Computed properties of ZrSeHI (R3m)

The starting structure is a calculated one from the Alexandria database (agm005189739).

Method
Structure relaxed by r2SCAN+D3(BJ) in the program VASP. Also run on that structure: the hybrid HSE06+D3(BJ) (VASP). Relaxed separately: rev-vdW-DF2 (VASP) and the machine-learned potential PET-MAD-S 1.6+D3(BJ).

Computing times, on virtual CPUs of a shared Intel Xeon server
Method | k-points | One run
r2SCAN+D3(BJ) (VASP) | 9×9×9 | not given
r2SCAN+D3(BJ) (GPAW) | 9×9×9 | 2.1 min on 8 CPUs
rev-vdW-DF2 (VASP) | 9×9×9 | not given
r2SCAN (GPAW) | 9×9×9 | 11 min on 2 CPUs
HSE12s (VASP) | 5×5×5 | not given
HSE06+D3(BJ) (VASP) | 5×5×5 | not given
PET-MAD-S 1.6+D3(BJ) | n/a | under 1 s on 1 CPU
One run is the wall time to compute the 4-atom cell from scratch, at fixed geometry with those k-points, plus any analysis of its bands, orbitals and charges, which differs between methods.

Spin-orbit coupling is left out of the properties listed below, though the crystal holds I. The formation energy's elemental references include the I2 molecule.

Structure
The crystal is trigonal, R3m (No. 160, hexagonal axes), with a = 3.685 Å, c = 21.177 Å. Its sites are H 3a (0, 0, 0.3390); Se 3a (0, 0, 0.5869); Zr 3a (0, 0, 0.9996); I 3a (0, 0, 0.7664).

Properties
Property | Method and value
Band gap (eV) | r2SCAN+D3(BJ) gives 1.83, HSE06+D3(BJ) gives 2.26, rev-vdW-DF2 gives 1.47
Formation energy (eV/atom) | r2SCAN+D3(BJ) gives −1.241, rev-vdW-DF2 gives −1.137, PET-MAD-S 1.6+D3(BJ) gives −1.228
Volume per atom (Å³) | r2SCAN+D3(BJ) gives 20.75, rev-vdW-DF2 gives 20.60, PET-MAD-S 1.6+D3(BJ) gives 20.89
Bulk modulus (GPa) | PET-MAD-S 1.6+D3(BJ) gives 38
Harmonic-mean electron mass (m_e) | r2SCAN+D3(BJ) gives 0.836
Harmonic-mean hole mass (m_e) | r2SCAN+D3(BJ) gives 0.92

In r2SCAN+D3(BJ) the gap is indirect; the conduction edge is mainly Zr d. HLE16 in the program VASP disagrees on the harmonic-mean hole mass, giving 1.55 m_e.

Stability
At 0 K, PET-MAD-S 1.6+D3(BJ) finds no imaginary vibration in a supercell of 16 atoms.